Crystal record: Cs2CuAsF6 (P4/mmm)

Cs2CuAsF6 was modelled from K2CuBiF6 (P4/mmm; itself made from KCrF3 by substitution) by replacing K by Cs, then replacing Bi by As.

How was it computed?
Structure relaxed by PBEsol in the program GPAW. Relaxed separately: local-orbital PBE+U (SIESTA; U = 5 eV on Cu 3d) and the machine-learned potential SevenNet-0.

Computing times, on virtual CPUs of a shared server
Method | k-points | One run
PBEsol (GPAW) | 6×6×3 | 1.8 min on 2 CPUs
PBE+U (SIESTA) | 6×6×3 | not given
r2SCAN+D3(BJ) (VASP) | 6×6×3 | not given
SevenNet-0 | n/a | under 1 s on 1 CPU
One run is the wall time to compute the 10-atom cell from scratch, at fixed geometry with those k-points, plus any analysis of its bands, orbitals and charges, which differs between methods.

A machine-learned potential finds that this structure, once disturbed, distorts and gains at least 97 meV per atom.

Where are the atoms?
{"space_group": "P4/mmm (No. 123)", "abc_angstrom": [4.212, 4.212, 9.895], "angles": [90, 90, 90], "sites": [["F", "2g", 0, 0, 0.2984], ["F", "2f", 0, 0.5, 0], ["F", "2e", 0, 0.5, 0.5], ["Cs", "2h", 0.5, 0.5, 0.2159], ["Cu", "1a", 0, 0, 0], ["As", "1b", 0, 0, 0.5]]}

Cs has 8 F at 3.00 to 3.09 Å; Cu has 4 F at 2.11 Å; As has 6 F at 2.00 to 2.11 Å.

What does the calculation predict?
Property | Method and value
Formation energy (eV/atom) | PBEsol gives −2.090, SevenNet-0 gives −2.117
Volume per atom (Å³) | PBEsol gives 17.56, PBE+U gives 18.70, SevenNet-0 gives 19.09
Bulk modulus (GPa) | PBEsol gives 38, SevenNet-0 gives 33

It has no band gap in PBEsol.

What is known of its stability?
At 0 K, SevenNet-0 finds it unstable, with imaginary vibration at the zone centre (down to 448i cm⁻¹).